Relaxed structures: LuFe2

The amount of Cu in LuFe2 was varied, by putting it in place of one Fe atom in cells of 24 and 6 atoms. In each cell the atoms and the lattice relaxed.

LuFe2 (Fd-3m), spin-polarized, relaxed in PBE (VASP):
{"group": "Fd-3m", "origin": 2, "cell": {"a": 7.147}, "sites": [["Fe", "16c", 0, 0, 0], ["Lu", "8b", 0.125, 0.125, 0.625]]}

Cu substituting for Fe in LuFe2 (Fd-3m), 6.25% Cu, spin-polarized, relaxed in PBE (VASP):
{"group": "R-3m", "cell": {"a": 10.128, "c": 12.517}, "sites": [["Cu", "3a", 0, 0, 0], ["Fe", "9e", 0, 0.5, 0], ["Fe", "18g", 0, 0.2507, 0.5], ["Fe", "18h", 0.0843, 0.1686, 0.1701], ["Lu", "6c", 0, 0, 0.3757], ["Lu", "18h", 0.0001, 0.5, 0.6247]]}

Cu substituting for Fe in LuFe2 (Fd-3m), 25% Cu, spin-polarized, relaxed in PBE (VASP):
{"group": "R-3m", "cell": {"a": 5.025, "c": 12.822}, "sites": [["Cu", "3a", 0, 0, 0], ["Fe", "9d", 0, 0.5, 0.5], ["Lu", "6c", 0, 0, 0.3774]]}
